Relaxed structures: YTaO4

The amount of Hf in YTaO4 was varied, by putting it in place of one Ta atom in cells of 36 and 24 atoms. In each cell the atoms and the lattice relaxed.

Hf substituting for Ta in YTaO4 (C2/m), 16.7% Hf, spin-polarized, relaxed in PBE (VASP):
36
Lattice="2.1144 -4.0243 -6.8641 -4.6911 2.0029 -6.9479 6.8045 6.0262 0.095" pbc="T T T"
Hf -1.679 -2.031 -12.524
O -1.308 0.032 -12.397
Y 1.13 -0.023 -12.254
O 5.061 4.044 -10.446
O 1.341 0.002 -10.096
O 1.327 3.997 -10.097
Y -1.566 2.009 -8.383
Ta 1.204 -0.011 -8.257
Ta 1.204 4.019 -8.255
Y 5.214 4.021 -8.27
O 0.85 -2.009 -8.181
O 0.884 2.002 -8.174
O -0.846 -0.002 -7.897
O -3.745 2.008 -7.87
O 5.907 1.999 -7.859
O -0.843 4.011 -7.876
O 3.063 -0.053 -7.713
O 3.059 4.056 -7.708
O 1.165 0.007 -5.974
O -1.668 2.003 -5.983
O 7.88 1.991 -5.989
O 1.164 4 -5.97
O 5.087 -0.011 -5.848
O 5.088 4.008 -5.834
O 3.381 2.001 -5.569
Ta 3.02 0.028 -5.455
Y -0.986 0.002 -5.392
Ta 3.017 3.984 -5.445
O 3.383 5.97 -5.438
Y 5.824 1.996 -5.312
O 2.923 0.041 -3.611
O 2.895 3.945 -3.603
O -0.828 0.006 -3.248
Y 3.097 4.003 -1.437
Ta 5.86 6.029 -1.301
O 5.54 4.011 -1.243

Hf substituting for Ta in YTaO4 (C2/m), 25% Hf, spin-polarized, relaxed in PBE (VASP):
24
Lattice="-6.8111 2.0139 -0.1182 0.006 8.0725 -0.0752 2.1032 -3.9706 -6.8123" pbc="T T T"
O 1.067 4.166 -6.108
O -1.683 -1.935 -5.968
O 1.158 0.06 -5.959
O -1.73 2.107 -5.941
Hf -3.807 6.166 -5.717
O -3.441 4.089 -5.591
O -3.421 0.12 -5.529
Ta -3.8 2.056 -5.548
Y -0.995 0.076 -5.395
Y -0.993 4.138 -5.418
O -3.918 2.174 -3.709
O -3.854 5.912 -3.746
O -0.748 4.053 -3.265
O -0.845 -0.011 -3.247
Y -3.697 6.033 -1.576
Y -3.687 2.022 -1.54
Ta -0.947 -0.056 -1.393
O -1.242 2.03 -1.365
Ta -0.907 3.993 -1.428
O -1.254 6.048 -1.366
O -3.004 8.065 -1.184
O -2.951 4.041 -1.061
O -5.867 1.973 -1.034
O -5.856 6.071 -0.983
